Crystal record: Ba3SrPd4Te4 (C2)

This crystal was derived from BaPdTe (I41md) by replacing 25% of the Ba by Sr in an ordered pattern.

How was it computed?
The geometry is from HSE06 (VASP, 520 eV cutoff) under symmetry constraints. Values from r2SCAN (VASP) follow a separate relaxation.

Computing times, on virtual CPUs of a shared Intel Xeon server
Method | k-points | One run
HSE06 (VASP) | 2×2×2 | 5.3 min on 12 CPUs
r2SCAN (VASP) | 4×4×4 | 4.7 min on 4 CPUs
MGGAC (VASP) | 4×4×4 | 8 min on 2 CPUs
PBE0 (VASP) | 2×2×2 | 5.3 min on 8 CPUs
One run is the wall time to compute the 12-atom cell from scratch, at fixed geometry with those k-points, plus any analysis of its bands, orbitals and charges, which differs between methods. Semilocal runs correct the energies, forces and stresses of HSE06 (VASP) for a coarse k-mesh, and a single run's time leaves them out.

Spin-orbit coupling is left out of the properties listed below, though the crystal holds Te. The HSE06 k-mesh is coarse, which can put its gap about 0.1 eV off.

Where are the atoms?
The crystal is monoclinic (C2). Its primitive cell in POSCAR format:
Ba3SrPd4Te4
1.0
-4.6189 4.5996 0
-4.6209 -4.6017 0
-2.3104 -2.3008 8.155
Pd Te Sr Ba
4 4 1 3
Direct
0 0.5817 0.8365
0.5 0.082 0.8361
0.7526 0.5851 0.3351
0.2474 0.0798 0.3351
0.5 0.9172 0.1656
0 0.4171 0.1657
0.7538 0.4118 0.6695
0.2462 0.9187 0.6695
0 0.0005 0.999
0.5 0.5007 0.9986
0.7491 0.9994 0.4991
0.2509 0.5015 0.4991

What does the calculation predict?
Property | Method and value
Band gap (eV) | HSE06 gives 0.96, r2SCAN gives 0.51
Formation energy (eV/atom) | HSE06 gives −1.434, r2SCAN gives −1.327
Volume per atom (Å³) | HSE06 gives 28.89, r2SCAN gives 29.02

In HSE06 the valence edge is mainly Pd d and Te p. PBE0 typically makes a semiconductor's gap 0.5 eV too wide. The hybrid PBE0 in the program VASP disagrees on the band gap, giving 1.61 eV. PBEsol in the program GPAW disagrees on the band gap, giving 0.25 eV.

What is known of its stability?
At 0 K, the machine-learned potential MACE-MPA-0 finds no imaginary vibration in a supercell of 48 atoms. Its HSE06 energy of mixing from BaPdTe and SrPdTe in the I41md structure is +4 meV/atom.